Relaxed structures: ScHf2Nb

In ScHf2Nb, every Sc atom was replaced by Mg, Y or Zr. Each began in the structure of ScHf2Nb, and the atoms and the lattice relaxed within its symmetry.

ScHf2Nb (Pmm2), relaxed in r2SCAN (VASP):
{"group": "Pmm2", "cell": {"a": 3.115, "b": 4.978, "c": 5.55}, "sites": [["Hf", "1b", 0, 0.5, 0.6651], ["Hf", "1d", 0.5, 0.5, 0.1855], ["Nb", "1c", 0.5, 0, 0.4904], ["Sc", "1a", 0, 0, 0.9924]]}

MgHf2Nb (Pmm2), relaxed in PBE (VASP):
{"group": "Pmm2", "cell": {"a": 3.037, "b": 4.979, "c": 5.569}, "sites": [["Hf", "1b", 0, 0.5, 0.6625], ["Hf", "1d", 0.5, 0.5, 0.1922], ["Mg", "1a", 0, 0, 0.9862], ["Nb", "1c", 0.5, 0, 0.4925]]}

MgHf2Nb (Pmm2), relaxed in r2SCAN (VASP):
{"group": "Pmm2", "cell": {"a": 3.036, "b": 4.968, "c": 5.554}, "sites": [["Hf", "1b", 0, 0.5, 0.6624], ["Hf", "1d", 0.5, 0.5, 0.1915], ["Mg", "1a", 0, 0, 0.9862], ["Nb", "1c", 0.5, 0, 0.4931]]}

YHf2Nb (Pmm2), unstable to distortion according to a learned potential, relaxed in r2SCAN (VASP):
{"group": "Pmm2", "cell": {"a": 3.176, "b": 5.06, "c": 5.751}, "sites": [["Hf", "1b", 0, 0.5, 0.6593], ["Hf", "1d", 0.5, 0.5, 0.2012], ["Nb", "1c", 0.5, 0, 0.4849], ["Y", "1a", 0, 0, 0.988]]}

ZrHf2Nb (Pmm2), unstable to distortion according to a learned potential, relaxed in r2SCAN (VASP):
{"group": "Pmm2", "cell": {"a": 3.047, "b": 5.039, "c": 5.59}, "sites": [["Hf", "1b", 0, 0.5, 0.6848], ["Hf", "1d", 0.5, 0.5, 0.1961], ["Nb", "1c", 0.5, 0, 0.4702], ["Zr", "1a", 0, 0, 0.9821]]}

YHf2Nb (Pmm2), held on the lattice of ScHf2Nb, relaxed in PBE (VASP):
{"group": "Pmm2", "cell": {"a": 3.118, "b": 4.989, "c": 5.544}, "sites": [["Hf", "1b", 0, 0.5, 0.6616], ["Hf", "1d", 0.5, 0.5, 0.1938], ["Nb", "1c", 0.5, 0, 0.4872], ["Y", "1a", 0, 0, 0.9907]]}

YHf2Nb (Pmm2), held on the lattice of ScHf2Nb, relaxed in r2SCAN (VASP):
{"group": "Pmm2", "cell": {"a": 3.115, "b": 4.978, "c": 5.55}, "sites": [["Hf", "1b", 0, 0.5, 0.6621], ["Hf", "1d", 0.5, 0.5, 0.195], ["Nb", "1c", 0.5, 0, 0.4864], ["Y", "1a", 0, 0, 0.9898]]}
